Relaxed structures: MoRu2Ni

Films of MoRu2Ni with (100) faces were cut to different thicknesses. Each has the bulk's composition, and bare surfaces. Indices refer to the conventional cell of the ordered crystal (Imm2). On the hexagonal axes of the simpler crystal in which Ni and Mo aren't told apart, (100) is of the type {11-20}. The in-plane lattice was held at the bulk's, and all atoms relaxed.

MoRu2Ni (Imm2), relaxed in PBEsol:
{"group": "Imm2", "cell": {"a": 2.713, "b": 8.42, "c": 4.598}, "sites": [["Mo", "2b", 0, 0.5, 0.3271], ["Ni", "2a", 0, 0, 0.3311], ["Ru", "4d", 0, 0.2537, 0.6709]]}

The (100) surface of MoRu2Ni (Imm2), 4.1 Å film, relaxed in r2SCAN:
12
Lattice="8.4356 0 0 0 4.6198 0 0 0 15.7125" pbc="T T F"
Mo 0 0.648 6.634
Ni 4.218 0.759 6.6
Ru 2.034 3.894 6.602
Ru 6.402 3.894 6.602
Ru 2.215 1.558 7.856
Ru 6.22 1.558 7.856
Ni 0 2.927 7.856
Mo 4.218 3.285 7.856
Mo 0 0.648 9.078
Ni 4.218 0.759 9.112
Ru 2.034 3.894 9.111
Ru 6.402 3.894 9.111

The (100) surface of MoRu2Ni (Imm2), 4.1 Å film, relaxed in PBEsol:
12
Lattice="8.4203 0 0 0 4.5983 0 0 0 15.7125" pbc="T T F"
Mo 0 0.65 6.633
Ni 4.21 0.776 6.623
Ru 2.038 3.864 6.607
Ru 6.382 3.864 6.607
Ru 2.181 1.544 7.856
Ru 6.24 1.544 7.856
Ni 0 2.928 7.856
Mo 4.21 3.266 7.856
Mo 0 0.65 9.079
Ni 4.21 0.776 9.09
Ru 2.038 3.864 9.105
Ru 6.382 3.864 9.105

The (100) surface of MoRu2Ni (Imm2), 5.4 Å film, relaxed in r2SCAN:
16
Lattice="8.4356 0 0 0 4.6198 0 0 0 17.0688" pbc="T T F"
Ru 2.046 3.949 6.624
Ru 6.39 3.949 6.624
Mo 0 0.696 6.685
Ni 4.218 0.695 6.669
Ru 2.185 1.558 7.846
Ru 6.25 1.558 7.846
Ni 0 3.017 7.836
Mo 4.218 3.058 7.821
Mo 0 0.749 9.248
Ni 4.218 0.707 9.233
Ru 2.032 3.868 9.223
Ru 6.403 3.868 9.223
Ru 2.172 1.639 10.445
Ru 6.264 1.639 10.445
Ni 0 3.005 10.4
Mo 4.218 3.006 10.384

The (100) surface of MoRu2Ni (Imm2), 5.4 Å film, relaxed in PBEsol:
16
Lattice="8.4203 0 0 0 4.5983 0 0 0 17.0688" pbc="T T F"
Ru 2.04 3.921 6.633
Ru 6.38 3.921 6.633
Mo 0 0.7 6.683
Ni 4.21 0.702 6.677
Mo 4.21 3.048 7.82
Ru 2.169 1.546 7.851
Ru 6.251 1.546 7.851
Ni 0 3.009 7.851
Mo 0 0.749 9.249
Ni 4.21 0.71 9.217
Ru 2.041 3.845 9.218
Ru 6.379 3.845 9.218
Ru 2.17 1.621 10.436
Ru 6.251 1.621 10.436
Ni 0 3.001 10.392
Mo 4.21 2.999 10.385

The (100) surface of MoRu2Ni (Imm2), 6.8 Å film, relaxed in r2SCAN:
20
Lattice="8.4356 0 0 0 4.6198 0 0 0 18.4251" pbc="T T F"
Mo 0 0.698 6.625
Ru 2.053 3.859 6.584
Ru 6.382 3.859 6.584
Ni 4.218 0.789 6.72
Ru 2.124 1.547 7.796
Ru 6.311 1.547 7.796
Mo 4.218 3.198 7.827
Ni 0 3.025 7.872
Mo 0 0.704 9.213
Ni 4.218 0.857 9.213
Ru 2.075 3.797 9.213
Ru 6.36 3.797 9.213
Ru 2.124 1.547 10.63
Ru 6.311 1.547 10.63
Ni 0 3.025 10.553
Mo 4.218 3.198 10.598
Ni 4.218 0.789 11.705
Mo 0 0.698 11.8
Ru 2.053 3.859 11.841
Ru 6.382 3.859 11.841

The (100) surface of MoRu2Ni (Imm2), 6.8 Å film, relaxed in PBEsol:
20
Lattice="8.4203 0 0 0 4.5983 0 0 0 18.4251" pbc="T T F"
Mo 0 0.702 6.628
Ru 2.045 3.842 6.602
Ru 6.375 3.842 6.602
Ni 4.21 0.788 6.73
Ru 2.118 1.538 7.817
Ru 6.302 1.538 7.817
Mo 4.21 3.17 7.831
Ni 0 3.009 7.887
Mo 0 0.701 9.213
Ni 4.21 0.846 9.213
Ru 2.077 3.788 9.213
Ru 6.343 3.788 9.213
Ni 0 3.009 10.538
Ru 2.118 1.538 10.608
Ru 6.302 1.538 10.608
Mo 4.21 3.17 10.594
Ni 4.21 0.788 11.695
Mo 0 0.702 11.797
Ru 2.045 3.842 11.823
Ru 6.375 3.842 11.823

The (100) surface of MoRu2Ni (Imm2), 8.1 Å film, relaxed in r2SCAN:
24
Lattice="8.4356 0 0 0 4.6198 0 0 0 19.7813" pbc="T T F"
Ru 2.037 3.839 6.572
Ru 6.398 3.839 6.572
Mo 0 0.716 6.693
Ni 4.218 0.815 6.652
Mo 4.218 3.253 7.722
Ru 2.152 1.531 7.826
Ru 6.283 1.531 7.826
Ni 0 3.031 7.898
Mo 0 0.721 9.236
Ru 2.12 3.832 9.179
Ru 6.315 3.832 9.179
Ni 4.218 0.776 9.269
Mo 4.218 3.031 10.545
Ni 0 3.086 10.512
Ru 2.097 1.522 10.602
Ru 6.338 1.522 10.602
Ni 4.218 0.722 11.883
Ru 2.066 3.841 11.955
Ru 6.37 3.841 11.955
Mo 0 0.943 12.059
Mo 4.218 3.026 13.089
Ni 0 3.125 13.129
Ru 2.18 1.529 13.209
Ru 6.255 1.529 13.209

The (100) surface of MoRu2Ni (Imm2), 8.1 Å film, relaxed in PBEsol:
24
Lattice="8.4203 0 0 0 4.5983 0 0 0 19.7813" pbc="T T F"
Ru 2.029 3.825 6.598
Ru 6.391 3.825 6.598
Mo 0 0.723 6.689
Ni 4.21 0.805 6.682
Mo 4.21 3.211 7.746
Ru 2.138 1.526 7.843
Ru 6.282 1.526 7.843
Ni 0 3.021 7.923
Mo 0 0.721 9.239
Ru 2.114 3.816 9.191
Ru 6.307 3.816 9.191
Ni 4.21 0.775 9.261
Mo 4.21 3.02 10.542
Ni 0 3.074 10.521
Ru 2.097 1.517 10.59
Ru 6.324 1.517 10.59
Ni 4.21 0.722 11.858
Ru 2.072 3.825 11.938
Ru 6.348 3.825 11.938
Mo 0 0.912 12.035
Mo 4.21 3.022 13.092
Ni 0 3.104 13.099
Ru 2.181 1.526 13.184
Ru 6.239 1.526 13.184
